Computed properties of Fe2Ni7 (P-31m)

The starting structure is a calculated one from the Alexandria database (agm005532338).

Structure relaxed by r2SCAN in our DFT code. Also run on that structure: the hybrid HSE06 (our DFT code). Relaxed separately: PBEsol (our DFT code) and the machine-learned potential PET-OMat-S.

Computing times, on virtual CPUs of a shared AMD EPYC server
Method | k-points | One run
r2SCAN (our DFT code) | 8×8×5 | 79 s on 1 CPU
r2SCAN (VASP) | 8×8×5 | not given
PBEsol (our DFT code) | 8×8×5 | 57 s on 1 CPU
r2SCAN+rVV10 (our DFT code) | 8×8×5 | 82 s on 2 CPUs
HSE06 (our DFT code) | 8×8×5 | 95 s on 12 CPUs
PET-OMat-S | n/a | under 1 s on 1 CPU
PBEsol+DMFT (w2dynamics) | 10×10×6 | not given
One run is the wall time to compute the 9-atom cell from scratch, at fixed geometry with those k-points, plus any analysis of its bands, orbitals and charges, which differs between methods. DMFT's k-points and times are for primitive cells, which can have fewer atoms, and one run covers its bands and all the iterations of its loop.

r2SCAN tends to overstate a metal's moments. HSE06 tends to make a metal's bands too wide and its moments too large, so a GGA is often nearer to measurement. The density of states is a broadened average over interpolated bands, and can be 20% or more from the value at the Fermi level itself. Bulk Fe2Ni7 was computed with parallel spins. At its relaxed geometry under PBEsol, the lower of two antiparallel starts ends about 25 meV per magnetic atom higher, and no other order was tried.

Property | r2SCAN | HSE06 | PBEsol | PET-OMat-S
Formation energy (eV/atom) | −0.037 | n/a | −0.026 | −0.028
Spin moment per atom (μB) | 1.19 | 1.39 | 1.07 | n/a
Volume per atom (Å³) | 10.82 | n/a | 10.57 | 10.95
Bulk modulus (GPa) | n/a | n/a | 221 | 83
Density of states at E_F (states/eV per atom) | 0.84 | 0.21 | 0.97 | n/a
Shear modulus (GPa) | n/a | n/a | 101 | 90
Debye temperature from elasticity (K) | n/a | n/a | 505 | 468

It has no band gap in r2SCAN, and the states at the Fermi level are mainly Ni d. It has none in HSE06 either. Dynamical mean-field theory (PBEsol+DMFT in w2dynamics; U = 6.6 eV and J = 0.82 eV on Fe d; U = 8.5 eV and J = 0.93 eV on Ni d) describes the paramagnet at 600 K. Such results depend on U and J. The paramagnet is a bad metal, in which d electrons of Fe scatter too strongly to form quasiparticles, so it has no mass enhancement. It has unscreened d moments of up to 2.2 μB.

At 0 K, PBEsol finds no imaginary vibration at the zone centre.

The crystal is trigonal (P-31m). Its primitive cell in POSCAR format:
Fe2Ni7
1.0
2.1546 -3.7319 0
2.1546 3.7319 0
0 0 6.0528
Fe Ni
2 7
Direct
0.6667 0.3333 0
0.3333 0.6667 0
0 0 0
0.3368 0.3368 0.332
0.6632 0.6632 0.668
0.6632 0 0.332
0.3368 0 0.668
0 0.6632 0.332
0 0.3368 0.668